Relaxed structures: MnZnSnSe4

In MnZnSnSe4, one Zn atom in 4 was replaced by Li, Al or Cu. All runs used one cell of 28 atoms, in which the atoms and the lattice relaxed.

Li substituting for Zn in MnZnSnSe4 (Imma), 1 in 4, spin-polarized, relaxed in r2SCAN:
28
Lattice="-7.6365 0 0 0 -7.8073 0 0 0 11.1414" pbc="T T T"
Se -5.731 -1.952 0.065
Se -1.906 -1.952 0.065
Li -3.818 -5.855 1.577
Se 0 -3.738 2.703
Se 0 -0.166 2.703
Mn -5.679 -1.952 2.805
Mn -1.957 -1.952 2.805
Se -3.818 -3.738 2.911
Se -3.818 -0.166 2.911
Zn 0 -5.855 3.96
Se -5.742 -1.952 5.531
Se -1.894 -1.952 5.531
Se -5.731 -5.855 5.64
Se -1.906 -5.855 5.64
Sn -3.818 -3.891 5.566
Sn -3.818 -0.012 5.566
Zn 0 -1.952 7.162
Se -3.818 -7.667 8.279
Se -3.818 -4.044 8.279
Se 0 -7.679 8.407
Mn -5.735 -5.855 8.374
Mn -1.902 -5.855 8.374
Se 0 -4.031 8.407
Zn -3.818 -1.952 9.559
Se -5.755 -5.855 11.041
Se -1.881 -5.855 11.041
Sn 0 -7.776 11.109
Sn 0 -3.935 11.109

Li substituting for Zn in MnZnSnSe4 (Imma), 1 in 4, spin-polarized, relaxed in PBEsol:
28
Lattice="-7.5889 0 0 0 -7.7385 0 0 0 10.7561" pbc="T T T"
Se -5.66 -1.935 0.246
Se -1.929 -1.935 0.246
Li -3.794 -5.804 1.434
Se -3.794 -3.629 2.7
Se 0 -3.645 2.716
Mn -5.649 -1.935 2.703
Mn -1.94 -1.935 2.703
Se -3.794 -0.24 2.7
Se 0 -0.224 2.716
Zn 0 -5.804 3.936
Se -5.736 -1.935 5.16
Se -1.853 -1.935 5.16
Sn -3.794 -3.861 5.375
Sn -3.794 -0.008 5.375
Se -5.727 -5.804 5.586
Se -1.862 -5.804 5.586
Zn 0 -1.935 6.781
Se 0 -7.559 8.02
Se 0 -4.049 8.02
Se -3.794 -7.537 8.098
Mn -5.713 -5.804 8.064
Mn -1.876 -5.804 8.064
Se -3.794 -4.071 8.098
Zn -3.794 -1.935 9.366
Se -5.658 -5.804 10.501
Se -1.931 -5.804 10.501
Sn 0 -7.701 10.743
Sn 0 -3.906 10.743

Al substituting for Zn in MnZnSnSe4 (Imma), 1 in 4, spin-polarized, relaxed in r2SCAN:
28
Lattice="-7.7055 0 0 0 -7.825 0 0 0 11.0908" pbc="T T T"
Sn 0 -3.87 0.023
Sn 0 -0.043 0.023
Se -5.754 -1.956 0.075
Se -1.951 -1.956 0.075
Al -3.853 -5.869 1.52
Se 0 -3.787 2.722
Se 0 -0.125 2.722
Se -3.853 -3.833 2.801
Mn -5.8 -1.956 2.764
Mn -1.905 -1.956 2.764
Se -3.853 -0.079 2.801
Zn 0 -5.869 3.979
Se -5.777 -1.956 5.451
Se -1.929 -1.956 5.451
Sn -3.853 -7.817 5.574
Se -5.791 -5.869 5.619
Se -1.914 -5.869 5.619
Sn -3.853 -3.921 5.574
Zn 0 -1.956 7.117
Se -3.853 -7.685 8.266
Mn -5.781 -5.869 8.296
Mn -1.924 -5.869 8.296
Se -3.853 -4.053 8.266
Se 0 -7.682 8.398
Se 0 -4.056 8.398
Zn -3.853 -1.956 9.503
Se -5.734 -5.869 11.042
Se -1.972 -5.869 11.042

Al substituting for Zn in MnZnSnSe4 (Imma), 1 in 4, spin-polarized, relaxed in PBEsol:
28
Lattice="-7.6015 0 0 0 -7.7026 0 0 0 10.9929" pbc="T T T"
Sn 0 -3.821 0.021
Sn 0 -0.031 0.021
Se -5.633 -1.926 0.179
Se -1.969 -1.926 0.179
Al -3.801 -5.777 1.466
Se -3.801 -3.708 2.744
Se 0 -3.684 2.743
Mn -5.731 -1.926 2.741
Mn -1.87 -1.926 2.741
Se 0 -0.167 2.743
Se -3.801 -0.144 2.744
Zn 0 -5.777 4.007
Se -5.751 -1.926 5.304
Se -1.85 -1.926 5.304
Sn -3.801 -7.699 5.516
Sn -3.801 -3.855 5.516
Se -5.754 -5.777 5.656
Se -1.847 -5.777 5.656
Zn 0 -1.926 6.987
Se -3.801 -7.52 8.23
Mn -5.703 -5.777 8.222
Mn -1.898 -5.777 8.222
Se -3.801 -4.034 8.23
Se 0 -7.514 8.274
Se 0 -4.04 8.274
Zn -3.801 -1.926 9.489
Se -5.618 -5.777 10.848
Se -1.983 -5.777 10.848

Cu substituting for Zn in MnZnSnSe4 (Imma), 1 in 4, spin-polarized, relaxed in r2SCAN:
28
Lattice="-7.6246 0 0 0 -7.7877 0 0 0 11.061" pbc="T T T"
Sn 0 -7.752 0.002
Sn 0 -3.929 0.002
Se -5.724 -1.947 0.063
Se -1.9 -1.947 0.063
Cu -3.812 -5.841 1.552
Se 0 -3.722 2.707
Se 0 -0.172 2.707
Se -3.812 -3.785 2.815
Mn -5.663 -1.947 2.759
Mn -1.962 -1.947 2.759
Se -3.812 -0.109 2.815
Zn 0 -5.841 3.931
Sn -3.812 -7.786 5.504
Sn -3.812 -3.896 5.504
Se -5.726 -1.947 5.467
Se -1.899 -1.947 5.467
Se -5.728 -5.841 5.6
Se -1.896 -5.841 5.6
Zn 0 -1.947 7.108
Se -3.812 -7.652 8.216
Se -3.812 -4.029 8.216
Mn -5.713 -5.841 8.333
Mn -1.912 -5.841 8.333
Se 0 -7.648 8.359
Se 0 -4.034 8.359
Zn -3.812 -1.947 9.494
Se -5.692 -5.841 11.028
Se -1.933 -5.841 11.028

Cu substituting for Zn in MnZnSnSe4 (Imma), 1 in 4, spin-polarized, relaxed in PBEsol:
28
Lattice="-7.5818 0 0 0 -7.6879 0 0 0 10.7113" pbc="T T T"
Sn 0 -7.645 0.015
Sn 0 -3.887 0.015
Se -5.659 -1.922 0.217
Se -1.923 -1.922 0.217
Cu -3.791 -5.766 1.403
Se -3.791 -3.683 2.616
Se -3.791 -0.161 2.616
Se 0 -3.623 2.72
Mn -5.635 -1.922 2.671
Mn -1.947 -1.922 2.671
Se 0 -0.221 2.72
Zn 0 -5.766 3.925
Se -5.717 -1.922 5.133
Se -1.864 -1.922 5.133
Sn -3.791 -7.675 5.321
Sn -3.791 -3.857 5.321
Se -5.736 -5.766 5.586
Se -1.845 -5.766 5.586
Zn 0 -1.922 6.761
Se 0 -7.492 8.012
Se 0 -4.04 8.012
Se -3.791 -7.49 8.054
Mn -5.686 -5.766 8.06
Mn -1.896 -5.766 8.06
Se -3.791 -4.042 8.054
Zn -3.791 -1.922 9.311
Se -5.605 -5.766 10.518
Se -1.977 -5.766 10.518
